Computed properties of CuMnZrS4 (Imma)

The starting structure is a calculated one, made by putting other elements into a structure from the Materials Project or the Crystallography Open Database and relaxing it with the learned potential PET-OMat.

VASP relaxed the cell in r2SCAN, with PBE PAW potentials (S, Mn_pv, Cu, Zr_sv), a 520 eV cutoff, Gaussian smearing of 0.1 eV. A copy was also relaxed with PBEsol (Quantum ESPRESSO) and the machine-learned potential PET-OMat-S.

Computing times, on virtual CPUs of a shared Intel Xeon server
Method | k-points | One run
r2SCAN (VASP) | 6×6×6 | not given
PBEsol (Quantum ESPRESSO) | 6×6×6 | 6.9 min on 16 CPUs
mBEEF (VASP) | 6×6×6 | not given
HSE06 (VASP) | 3×3×3 | not given
PET-OMat-S | n/a | under 1 s on 1 CPU
PBEsol+DMFT (w2dynamics) | 6×6×6 | not given
One run is the wall time to compute the 14-atom cell from scratch, at fixed geometry with those k-points, plus any analysis of its bands, orbitals and charges, which differs between methods. DMFT's k-points and times are for primitive cells, which can have fewer atoms, and one run covers its bands and all the iterations of its loop.

r2SCAN tends to overstate a metal's moments. The formation energy's elemental references include antiferromagnetic fcc Mn and the S8 molecule. Bulk CuMnZrS4 was computed with parallel spins. At its relaxed geometry under PBEsol, one antiparallel start ends within 15 meV per magnetic atom, so the true order is left open. That test may not hold for r2SCAN, which finds much larger moments.

Property | r2SCAN | PBEsol | PET-OMat-S
Formation energy (eV/atom) | −1.187 | −0.965 | −0.935
Spin moment per atom (μB) | 0.57 | 0.49 | n/a
Volume per atom (Å³) | 19.22 | 17.98 | 19.07
Bulk modulus (GPa) | n/a | n/a | 59

It has no band gap in r2SCAN. Dynamical mean-field theory (PBEsol+DMFT in w2dynamics; U = 6 eV and J = 0.76 eV on Mn d; a static U of 3 eV on S p) describes the paramagnet at 600 K. Such results depend on U and J, and some true Mott insulators stay metals. The paramagnet is a bad metal, in which d electrons of Mn scatter too strongly to form quasiparticles, so it has no mass enhancement. It has unscreened d moments of up to 4.1 μB.

At 0 K, PET-OMat-S finds no imaginary vibration at the zone centre.

The crystal is orthorhombic (Imma). Its primitive cell in extended XYZ format, in Å:
14
Lattice="-3.6488 3.6308 5.0778 3.6488 -3.6308 5.0778 3.6488 3.6308 -5.0778" pbc="T T T"
S 0 0.018 2.488
S 3.649 3.613 2.59
S 0 3.613 2.488
S 3.649 0.018 2.59
S 1.71 1.815 -0.01
S 1.939 1.815 5.088
S 1.939 -1.815 5.068
S 1.71 5.446 0.01
Mn 0 0 0
Mn 0 3.631 0
Cu 0 1.815 6.288
Cu 3.649 1.815 -1.21
Zr 1.824 1.815 2.539
Zr -1.824 1.815 2.539